Relaxed structures: CoPd2

Films of CoPd2 with (100) faces were cut to different thicknesses. Each has the bulk's composition, and bare surfaces. Indices refer to the conventional cell of the ordered crystal (C2/m). On the hexagonal axes of the simpler crystal in which Co and Pd aren't told apart, (100) is of the type {10-12}. The in-plane lattice was held at the bulk's, and all atoms relaxed.

CoPd2 (C2/m), spin-polarized, relaxed in r2SCAN:
{"group": "C2/m", "cell": {"a": 10.226, "b": 2.73, "c": 6.215, "beta": 106.57}, "sites": [["Co", "4i", 0.1591, 0, 0.0307], ["Pd", "4i", 0.0266, 0.5, 0.2591], ["Pd", "4i", 0.1845, 0, 0.6346]]}

The (100) surface of CoPd2 (C2/m), 4.8 Å film, spin-polarized, relaxed in r2SCAN:
6
Lattice="2.7297 0 0 0 6.2142 0 0 0 17.3097" pbc="T T F"
Pd 1.365 1.537 6.585
Co 0 5.968 7.774
Pd 0 3.469 7.971
Pd 1.365 1.342 9.339
Co 1.365 5.057 9.536
Pd 0 3.273 10.724

The (100) surface of CoPd2 (C2/m), 4.8 Å film, spin-polarized, relaxed in PBEsol:
6
Lattice="2.6812 0 0 0 6.1875 0 0 0 17.3097" pbc="T T F"
Pd 1.341 1.534 6.612
Co 0 5.931 7.778
Pd 0 3.457 7.979
Pd 1.341 1.333 9.331
Co 1.341 5.046 9.532
Pd 0 3.256 10.698

The (100) surface of CoPd2 (C2/m), 9.7 Å film, spin-polarized, relaxed in r2SCAN:
12
Lattice="2.7297 0 0 0 6.2142 0 0 0 22.1584" pbc="T T F"
Pd 1.365 1.536 6.548
Co 0 5.924 7.72
Pd 0 3.467 7.994
Pd 1.365 1.358 9.227
Co 1.365 5.044 9.591
Pd 0 3.203 10.804
Pd 0 0.204 11.355
Co 1.365 4.577 12.567
Pd 1.365 2.049 12.931
Pd 0 6.154 14.164
Co 0 3.698 14.438
Pd 1.365 1.871 15.61

The (100) surface of CoPd2 (C2/m), 14.5 Å film, spin-polarized, relaxed in r2SCAN:
18
Lattice="2.7297 0 0 0 6.2142 0 0 0 27.0071" pbc="T T F"
Pd 1.365 1.558 6.524
Co 0 5.953 7.685
Pd 0 3.484 7.959
Pd 1.365 1.379 9.219
Co 1.365 5.062 9.532
Pd 0 3.262 10.784
Pd 0 0.186 11.321
Co 1.365 4.556 12.588
Pd 1.365 2.036 12.883
Pd 0 6.182 14.124
Co 0 3.662 14.419
Pd 1.365 1.817 15.686
Pd 1.365 4.956 16.223
Co 0 3.156 17.475
Pd 0 0.624 17.788
Pd 1.365 4.734 19.048
Co 1.365 2.265 19.322
Pd 0 0.445 20.483

The (100) surface of CoPd2 (C2/m), 14.5 Å film, spin-polarized, relaxed in PBEsol:
18
Lattice="2.6812 0 0 0 6.1875 0 0 0 27.0071" pbc="T T F"
Pd 1.341 1.526 6.604
Co 0 5.902 7.782
Pd 0 3.456 8.004
Pd 1.341 1.363 9.265
Co 1.341 5.039 9.586
Pd 0 3.21 10.803
Pd 0 0.192 11.355
Co 1.341 4.527 12.579
Pd 1.341 2.034 12.904
Pd 0 6.148 14.103
Co 0 3.655 14.428
Pd 1.341 1.803 15.652
Pd 1.341 4.972 16.204
Co 0 3.143 17.421
Pd 0 0.632 17.742
Pd 1.341 4.727 19.003
Co 1.341 2.28 19.225
Pd 0 0.469 20.403

The (100) surface of CoPd2 (C2/m), 19.4 Å film, spin-polarized, relaxed in r2SCAN:
24
Lattice="2.7297 0 0 0 6.2142 0 0 0 31.8559" pbc="T T F"
Pd 1.365 1.584 6.497
Co 0 5.978 7.657
Pd 0 3.51 7.934
Pd 1.365 1.404 9.19
Co 1.365 5.087 9.509
Pd 0 3.283 10.758
Pd 0 0.217 11.298
Co 1.365 4.591 12.554
Pd 1.365 2.057 12.861
Pd 0 6.211 14.122
Co 0 3.69 14.357
Pd 1.365 1.882 15.67
Pd 1.365 4.932 16.186
Co 0 3.124 17.499
Pd 0 0.603 17.733
Pd 1.365 4.758 18.995
Co 1.365 2.223 19.302
Pd 0 0.383 20.558
Pd 0 3.531 21.098
Co 1.365 1.727 22.347
Pd 1.365 5.41 22.666
Pd 0 3.304 23.922
Co 0 0.836 24.199
Pd 1.365 5.23 25.358

The (100) surface of CoPd2 (C2/m), 19.4 Å film, spin-polarized, relaxed in PBEsol:
24
Lattice="2.6812 0 0 0 6.1875 0 0 0 31.8559" pbc="T T F"
Pd 1.341 1.53 6.605
Co 0 5.906 7.784
Pd 0 3.46 8.005
Pd 1.341 1.367 9.265
Co 1.341 5.043 9.588
Pd 0 3.212 10.806
Pd 0 0.198 11.354
Co 1.341 4.532 12.578
Pd 1.341 2.038 12.906
Pd 0 6.152 14.103
Co 0 3.659 14.427
Pd 1.341 1.809 15.657
Pd 1.341 4.976 16.199
Co 0 3.126 17.428
Pd 0 0.633 17.753
Pd 1.341 4.747 18.95
Co 1.341 2.253 19.278
Pd 0 0.399 20.502
Pd 0 3.573 21.05
Co 1.341 1.742 22.268
Pd 1.341 5.418 22.591
Pd 0 3.325 23.851
Co 0 0.879 24.072
Pd 1.341 5.255 25.251
